Relaxed structures: Zr3TiPt4Si4

Biaxial strain was applied to Zr3TiPt4Si4 in the (001) plane. Positive strain is tensile. Indices refer to the conventional cell of the ordered crystal (Pm). The atoms and the rest of the lattice relaxed, so that the only stress is the imposed one.

Zr3TiPt4Si4 (Pm), -1% biaxial strain in the (001) plane, relaxed in r2SCAN:
{"group": "Pm", "cell": {"a": 6.502, "b": 3.843, "c": 7.568, "beta": 90.16}, "sites": [["Pt", "1a", 0.3529, 0, 0.0658], ["Pt", "1a", 0.8553, 0, 0.432], ["Pt", "1b", 0.1457, 0.5, 0.5653], ["Pt", "1b", 0.6474, 0.5, 0.9367], ["Si", "1a", 0.2285, 0, 0.371], ["Si", "1a", 0.7464, 0, 0.125], ["Si", "1b", 0.2619, 0.5, 0.8841], ["Si", "1b", 0.7648, 0.5, 0.6216], ["Ti", "1b", 0.0262, 0.5, 0.1758], ["Zr", "1a", 0.4721, 0, 0.6756], ["Zr", "1a", 0.9748, 0, 0.826], ["Zr", "1b", 0.5241, 0.5, 0.321]]}

Zr3TiPt4Si4 (Pm), -1% biaxial strain in the (001) plane, relaxed in PBEsol:
{"group": "Pm", "cell": {"a": 6.453, "b": 3.822, "c": 7.54, "beta": 90.16}, "sites": [["Pt", "1a", 0.3531, 0, 0.065], ["Pt", "1a", 0.8551, 0, 0.4332], ["Pt", "1b", 0.1456, 0.5, 0.5641], ["Pt", "1b", 0.6473, 0.5, 0.9378], ["Si", "1a", 0.2295, 0, 0.3705], ["Si", "1a", 0.7471, 0, 0.1254], ["Si", "1b", 0.261, 0.5, 0.8829], ["Si", "1b", 0.7638, 0.5, 0.6226], ["Ti", "1b", 0.0273, 0.5, 0.176], ["Zr", "1a", 0.4713, 0, 0.6758], ["Zr", "1a", 0.9739, 0, 0.8255], ["Zr", "1b", 0.5252, 0.5, 0.3211]]}

Zr3TiPt4Si4 (Pm), +1% biaxial strain in the (001) plane, relaxed in r2SCAN:
{"group": "Pm", "cell": {"a": 6.634, "b": 3.921, "c": 7.462, "beta": 90.18}, "sites": [["Pt", "1a", 0.3535, 0, 0.0636], ["Pt", "1a", 0.8562, 0, 0.4338], ["Pt", "1b", 0.1452, 0.5, 0.5635], ["Pt", "1b", 0.6475, 0.5, 0.9377], ["Si", "1a", 0.2286, 0, 0.3723], ["Si", "1a", 0.7457, 0, 0.1242], ["Si", "1b", 0.2611, 0.5, 0.8848], ["Si", "1b", 0.7648, 0.5, 0.6207], ["Ti", "1b", 0.0239, 0.5, 0.1778], ["Zr", "1a", 0.4747, 0, 0.677], ["Zr", "1a", 0.9771, 0, 0.8248], ["Zr", "1b", 0.5215, 0.5, 0.3196]]}

Zr3TiPt4Si4 (Pm), +1% biaxial strain in the (001) plane, relaxed in PBEsol:
{"group": "Pm", "cell": {"a": 6.584, "b": 3.899, "c": 7.434, "beta": 90.18}, "sites": [["Pt", "1a", 0.354, 0, 0.0628], ["Pt", "1a", 0.8559, 0, 0.4351], ["Pt", "1b", 0.145, 0.5, 0.5622], ["Pt", "1b", 0.6472, 0.5, 0.9389], ["Si", "1a", 0.2294, 0, 0.3717], ["Si", "1a", 0.7461, 0, 0.1247], ["Si", "1b", 0.2606, 0.5, 0.8836], ["Si", "1b", 0.7641, 0.5, 0.6218], ["Ti", "1b", 0.0249, 0.5, 0.1778], ["Zr", "1a", 0.4738, 0, 0.677], ["Zr", "1a", 0.9764, 0, 0.8245], ["Zr", "1b", 0.5227, 0.5, 0.32]]}

Zr3TiPt4Si4 (Pm), +2% biaxial strain in the (001) plane, relaxed in r2SCAN:
{"group": "Pm", "cell": {"a": 6.699, "b": 3.96, "c": 7.414, "beta": 90.19}, "sites": [["Pt", "1a", 0.3537, 0, 0.0627], ["Pt", "1a", 0.8566, 0, 0.4345], ["Pt", "1b", 0.1451, 0.5, 0.5628], ["Pt", "1b", 0.6477, 0.5, 0.9381], ["Si", "1a", 0.2288, 0, 0.3732], ["Si", "1a", 0.7453, 0, 0.1236], ["Si", "1b", 0.2608, 0.5, 0.8853], ["Si", "1b", 0.7648, 0.5, 0.6201], ["Ti", "1b", 0.0226, 0.5, 0.1789], ["Zr", "1a", 0.4762, 0, 0.6777], ["Zr", "1a", 0.9784, 0, 0.8242], ["Zr", "1b", 0.5202, 0.5, 0.3189]]}

Zr3TiPt4Si4 (Pm), +2% biaxial strain in the (001) plane, relaxed in PBEsol:
{"group": "Pm", "cell": {"a": 6.649, "b": 3.938, "c": 7.386, "beta": 90.18}, "sites": [["Pt", "1a", 0.3543, 0, 0.0619], ["Pt", "1a", 0.8563, 0, 0.4359], ["Pt", "1b", 0.1447, 0.5, 0.5613], ["Pt", "1b", 0.6472, 0.5, 0.9393], ["Si", "1a", 0.2294, 0, 0.3724], ["Si", "1a", 0.7456, 0, 0.1241], ["Si", "1b", 0.2603, 0.5, 0.884], ["Si", "1b", 0.7643, 0.5, 0.6212], ["Ti", "1b", 0.0236, 0.5, 0.1788], ["Zr", "1a", 0.4753, 0, 0.6776], ["Zr", "1a", 0.9777, 0, 0.824], ["Zr", "1b", 0.5213, 0.5, 0.3193]]}

Zr3TiPt4Si4 (Pm), +2% biaxial strain in the (001) plane, other dimensions held, relaxed in r2SCAN:
{"group": "Pm", "cell": {"a": 6.699, "b": 3.96, "c": 7.515, "beta": 90.17}, "sites": [["Pt", "1a", 0.3534, 0, 0.0636], ["Pt", "1a", 0.8563, 0, 0.4336], ["Pt", "1b", 0.1452, 0.5, 0.5639], ["Pt", "1b", 0.6475, 0.5, 0.9375], ["Si", "1a", 0.2285, 0, 0.373], ["Si", "1a", 0.7453, 0, 0.1238], ["Si", "1b", 0.2614, 0.5, 0.8855], ["Si", "1b", 0.7651, 0.5, 0.6199], ["Ti", "1b", 0.0234, 0.5, 0.1783], ["Zr", "1a", 0.4752, 0, 0.6775], ["Zr", "1a", 0.9775, 0, 0.8244], ["Zr", "1b", 0.521, 0.5, 0.319]]}

Zr3TiPt4Si4 (Pm), +2% biaxial strain in the (001) plane, other dimensions held, relaxed in PBEsol:
{"group": "Pm", "cell": {"a": 6.649, "b": 3.938, "c": 7.486, "beta": 90.17}, "sites": [["Pt", "1a", 0.354, 0, 0.0628], ["Pt", "1a", 0.8561, 0, 0.4351], ["Pt", "1b", 0.1449, 0.5, 0.5623], ["Pt", "1b", 0.6472, 0.5, 0.9387], ["Si", "1a", 0.2292, 0, 0.3723], ["Si", "1a", 0.7456, 0, 0.1243], ["Si", "1b", 0.2609, 0.5, 0.8842], ["Si", "1b", 0.7645, 0.5, 0.6211], ["Ti", "1b", 0.0244, 0.5, 0.1783], ["Zr", "1a", 0.4743, 0, 0.6774], ["Zr", "1a", 0.9768, 0, 0.8241], ["Zr", "1b", 0.5222, 0.5, 0.3194]]}
